Relaxed structures: Ag3Cu4

The amount of Mg in Ag3Cu4 was varied, by putting it in place of one Ag atom (next to 12 Ag) in cells of 28 and 14 atoms. In each cell the atoms and the lattice relaxed.

Ag3Cu4 (R-3m), relaxed in r2SCAN+D3(BJ)-ATM:
{"group": "R-3m", "cell": {"a": 2.73, "c": 45.492}, "sites": [["Ag", "3a", 0, 0, 0], ["Ag", "6c", 0, 0, 0.2787], ["Cu", "6c", 0, 0, 0.1453], ["Cu", "6c", 0, 0, 0.4364]]}

Mg substituting for Ag (next to 12 Ag) in Ag3Cu4 (R-3m), 8.33% Mg, relaxed in r2SCAN:
{"group": "R-3m", "cell": {"a": 5.489, "c": 45.507}, "sites": [["Ag", "6c", 0, 0, 0.2788], ["Ag", "9e", 0, 0.5, 0], ["Ag", "18h", 0, 0.5, 0.7211], ["Cu", "6c", 0, 0, 0.1453], ["Cu", "6c", 0, 0, 0.4365], ["Cu", "18h", 0.0002, 0.5001, 0.5637], ["Cu", "18h", 0.0004, 0.5002, 0.8546], ["Mg", "3a", 0, 0, 0]]}

Mg substituting for Ag (next to 12 Ag) in Ag3Cu4 (R-3m), 8.33% Mg, relaxed in PBEsol:
{"group": "R-3m", "cell": {"a": 5.448, "c": 45.172}, "sites": [["Ag", "6c", 0, 0, 0.2792], ["Ag", "9e", 0, 0.5, 0], ["Ag", "18h", 0.0001, 0.5001, 0.2792], ["Cu", "6c", 0, 0, 0.1452], ["Cu", "6c", 0, 0, 0.4361], ["Cu", "18h", 0.0001, 0.5, 0.5641], ["Cu", "18h", 0.0005, 0.5002, 0.8548], ["Mg", "3a", 0, 0, 0]]}

Mg substituting for Ag (next to 12 Ag) in Ag3Cu4 (R-3m), 8.33% Mg, relaxed in r2SCAN+D3(BJ)-ATM:
{"group": "R-3m", "cell": {"a": 5.468, "c": 45.332}, "sites": [["Ag", "6c", 0, 0, 0.2788], ["Ag", "9e", 0, 0.5, 0], ["Ag", "18h", 0.0001, 0.5, 0.721], ["Cu", "6c", 0, 0, 0.1453], ["Cu", "6c", 0, 0, 0.4364], ["Cu", "18h", 0.0003, 0.5002, 0.5637], ["Cu", "18h", 0.0004, 0.5002, 0.8547], ["Mg", "3a", 0, 0, 0]]}

Mg substituting for Ag (next to 12 Ag) in Ag3Cu4 (R-3m), 16.7% Mg, relaxed in r2SCAN:
14
Lattice="-2.77 0 0 1.385 -2.3989 0 0 1.5993 29.9911" pbc="T T T"
Mg 0 0 0
Ag 0 -1.599 2.42
Cu -1.385 -0.8 4.627
Cu 0 0 6.528
Cu 0 -1.599 8.433
Cu -1.385 -0.8 10.334
Ag 0 0 12.525
Ag -1.385 0.8 14.996
Ag -1.385 -0.8 17.466
Cu 0 0 19.658
Cu -1.385 0.8 21.558
Cu -1.385 -0.8 23.463
Cu 0 0 25.364
Ag -1.385 0.8 27.571

Mg substituting for Ag (next to 12 Ag) in Ag3Cu4 (R-3m), 16.7% Mg, relaxed in PBEsol:
14
Lattice="-2.7484 0 0 1.3742 -2.3802 0 0 1.5868 29.7914" pbc="T T T"
Mg 0 0 0
Ag 0 -1.587 2.395
Cu -1.374 -0.793 4.584
Cu 0 0 6.487
Cu 0 -1.587 8.393
Cu -1.374 -0.793 10.296
Ag 0 0 12.467
Ag -1.374 0.793 14.896
Ag -1.374 -0.793 17.324
Cu 0 0 19.495
Cu -1.374 0.793 21.398
Cu -1.374 -0.793 23.305
Cu 0 0 25.207
Ag -1.374 0.793 27.397

Mg substituting for Ag (next to 12 Ag) in Ag3Cu4 (R-3m), 16.7% Mg, relaxed in r2SCAN+D3(BJ)-ATM:
14
Lattice="-2.7582 0 0 1.3791 -2.3886 0 0 1.5924 29.8889" pbc="T T T"
Mg 0 0 0
Ag 0 -1.592 2.403
Cu -1.379 -0.796 4.605
Cu 0 0 6.502
Cu 0 -1.592 8.403
Cu -1.379 -0.796 10.301
Ag 0 0 12.487
Ag -1.379 0.796 14.944
Ag -1.379 -0.796 17.402
Cu 0 0 19.588
Cu -1.379 0.796 21.486
Cu -1.379 -0.796 23.387
Cu 0 0 25.284
Ag -1.379 0.796 27.486
